YScB4 (Immm)

YScB4 was built from ScB2 (P6/mmm) by replacing 50% of the Sc by Y in an ordered pattern.

The geometry is from PBEsol (Quantum ESPRESSO, 40 Ry cutoff) under symmetry constraints. Values from the machine-learned potential MACE-MPA-0 follow a separate relaxation.

Computing times, on virtual CPUs of a shared server
Method | k-points | One run
PBEsol (Quantum ESPRESSO) | 12×12×12 | 2.3 min on 4 CPUs
r2SCAN (VASP) | 12×12×12 | not given
MACE-MPA-0 | n/a | under 1 s on 1 CPU
One run is the wall time to compute the 6-atom cell from scratch, at fixed geometry with those k-points, plus any analysis of its bands, orbitals and charges, which differs between methods.

The plasma energy is the unscreened one, from the bands' slopes on the Fermi surface, which was sampled on a fine grid of its own, and not on the k-mesh. It is not the plasmon's energy, which is shifted by transitions between bands. Among metals that have been measured, Drude fits to optical data mostly come within 10% of such values for simple and noble metals. They are up to about 40% lower for transition metals and their compounds, and lower still for strongly correlated ones. The mean over directions is a root mean square. The product ρλ of resistivity and mean free path follows from the Fermi surface alone, which was sampled on a fine grid of its own, and not on the k-mesh. It assumes one mean free path λ for all electrons, and gives neither ρ nor λ by itself. The smaller it is, the less resistivity a thin film's or wire's surfaces add. As a guide to real films it is rough: among metals that have been measured, fits to resistivity against thickness match it for some, and are larger for most, at times tenfold. The mean over directions is a harmonic one.

The crystal is orthorhombic, Immm (No. 71), with a = 3.201 Å, b = 5.545 Å, c = 7.351 Å. Its sites are B 8l (0, 0.334, 0.248); Y 2a (0, 0, 0); Sc 2c (0, 0, 1/2).

At 0 K, MACE-MPA-0 finds no imaginary vibration in a supercell of 48 atoms. Its PBEsol energy of mixing from ScB2 and YB2 in the P6/mmm structure is +40 meV/atom.

Formation energy (eV/atom): PBEsol gives −0.722, MACE-MPA-0 gives −0.677
Volume per atom (Å³): PBEsol gives 10.87, MACE-MPA-0 gives 10.92
Drude plasma energy (mean over directions), in eV: PBEsol gives 5.24
Resistivity times mean free path, ρλ (mean over directions), in 10⁻¹⁶ Ω m²: PBEsol gives 10.8

It has no band gap in PBEsol, and the states at the Fermi level are mainly Sc d, B p and Y d.